Computed properties of V2HfMoSe8 (Cmmm)

V2HfMoSe8 was built from V2HfMoO8 (Cmmm; itself made from VO2 by substitution) by replacing O by Se.

The geometry is from PBE (VASP, 520 eV cutoff) under symmetry constraints. Single-point runs followed with the hybrid HSE06 (VASP), SCAN (VASP) and LDA (GPAW).

Computing times, on virtual CPUs of a shared server
Method | k-points | One run
PBE (VASP) | 6×6×4 | not given
LDA (GPAW) | 6×6×4 | 8.4 min on 8 CPUs
SCAN (VASP) | 6×6×4 | not given
HSE06 (VASP) | 3×3×3 | not given
One run is the wall time to compute the 12-atom cell from scratch, at fixed geometry with those k-points, plus any analysis of its bands, orbitals and charges, which differs between methods.

A machine-learned potential finds that this structure, once disturbed, distorts and gains at least 42 meV per atom. The density of states is a broadened average over interpolated bands, and can be 20% or more from the value at the Fermi level itself. The spins were started parallel, and another order may lie lower.

Property | Method and value
Formation energy (eV/atom) | PBE gives −0.605
Spin moment per atom (μB) | PBE gives 0.25, HSE06 gives 0.33, SCAN gives 0.32, LDA gives 0.14
Volume per atom (Å³) | PBE gives 22.67
Density of states within 0.4 eV of E_F (states/eV per atom) | PBE gives 0.68, SCAN gives 0.48, LDA gives 0.76

It has no band gap in PBE, and the states at the Fermi level are mainly V d, Se p and Mo d.

The crystal is orthorhombic (Cmmm). Its primitive cell in POSCAR format:
V2HfMoSe8
1.0
4.3526 -4.405 0
4.3526 4.405 0
0 0 7.0944
Se V Mo Hf
8 2 1 1
Direct
0.71 0.29 0.7588
0.29 0.71 0.7588
0.7943 0.7943 0
0.2057 0.2057 0
0.71 0.29 0.2412
0.29 0.71 0.2412
0.8124 0.8124 0.5
0.1876 0.1876 0.5
0 0 0.7709
0 0 0.2291
0.5 0.5 0
0.5 0.5 0.5